Relaxed structures: NaAgO

Biaxial strain was applied to NaAgO in the (001) plane. Positive strain is tensile. The atoms and the rest of the lattice relaxed, so that the only stress is the imposed one.

NaAgO (F-43m), -2% biaxial strain in the (001) plane, relaxed in PBEsol (VASP):
{"group": "I-4m2", "cell": {"a": 3.87, "c": 5.652}, "sites": [["Ag", "2d", 0, 0.5, 0.75], ["Na", "2c", 0, 0.5, 0.25], ["O", "2a", 0, 0, 0]]}

NaAgO (F-43m), -1% biaxial strain in the (001) plane, relaxed in PBEsol (VASP):
{"group": "I-4m2", "cell": {"a": 3.91, "c": 5.617}, "sites": [["Ag", "2d", 0, 0.5, 0.75], ["Na", "2c", 0, 0.5, 0.25], ["O", "2a", 0, 0, 0]]}

NaAgO (F-43m), +1% biaxial strain in the (001) plane, relaxed in PBEsol (VASP):
{"group": "I-4m2", "cell": {"a": 3.989, "c": 5.555}, "sites": [["Ag", "2d", 0, 0.5, 0.75], ["Na", "2c", 0, 0.5, 0.25], ["O", "2a", 0, 0, 0]]}

NaAgO (F-43m), +2% biaxial strain in the (001) plane, relaxed in PBEsol (VASP):
{"group": "I-4m2", "cell": {"a": 4.028, "c": 5.528}, "sites": [["Ag", "2d", 0, 0.5, 0.75], ["Na", "2c", 0, 0.5, 0.25], ["O", "2a", 0, 0, 0]]}

NaAgO (F-43m), +2% biaxial strain in the (001) plane, other dimensions held, relaxed in PBEsol (VASP):
{"group": "I-4m2", "cell": {"a": 4.028, "c": 5.585}, "sites": [["Ag", "2d", 0, 0.5, 0.75], ["Na", "2c", 0, 0.5, 0.25], ["O", "2a", 0, 0, 0]]}
